ScCu2AlO4 (P2/m)

This crystal was modelled from ScCu2InO4 (P2/m; itself made from CuInO2 by substitution) by replacing In by Al.

How was it computed?
PBE: plane-wave DFT (VASP), gave the structure
G0W0@PBE: many-body GW (VASP), at the PBE geometry
PBE+U: plane-wave DFT (GPAW; U = 5.0 eV on Cu 3d), at the PBE geometry

The G0W0@PBE gap is rough, as its k-mesh is coarse.

What does the calculation predict?
Property | Method and value
Band gap (eV) | PBE gives 1.95, G0W0@PBE gives 3.04, PBE+U gives 2.27
Formation energy (eV/atom) | PBE gives −2.179
Volume per atom (Å³) | PBE gives 11.67
Mean static permittivity | PBE gives 12.5
Mean electronic permittivity | PBE gives 5.82

In PBE the gap is indirect; the valence edge is mainly Cu d. The hybrid B3LYP in the program VASP disagrees on the band gap, giving 3.91 eV.

What is known of its stability?
At 0 K, PBE finds no imaginary vibration at the zone centre.

Where are the atoms?
The crystal is monoclinic (P2/m). Its primitive cell in POSCAR format:
ScCu2AlO4
1.0
5.3485 0 -0.0142
0 3.0653 0
-1.7983 0 5.6979
O Sc Cu Al
4 1 2 1
Direct
0.9135 0 0.6739
0.0865 0 0.3261
0.3657 0.5 0.6741
0.6343 0.5 0.3259
0.5 0 0.5
0 0 0
0.5 0.5 0
0 0.5 0.5

Sc has 6 O at 2.10 to 2.14 Å; Al has 6 O at 1.92 to 1.98 Å.

Computing times, on virtual CPUs of a shared server
Method | k-points | One run
PBE (VASP) | 5×8×5 | not given
PBE+U (GPAW) | 5×8×5 | 5.7 min on 2 CPUs
r2SCAN (GPAW) | 5×8×5 | 11 min on 4 CPUs
B3LYP (VASP) | 3×5×3 | not given
G0W0@PBE (VASP) | 2×4×2 | not given
MACE-MPA-0 | n/a | under 1 s on 1 CPU
One run is the wall time to compute the 8-atom cell from scratch, at fixed geometry with those k-points, plus any analysis of its bands, orbitals and charges, which differs between methods.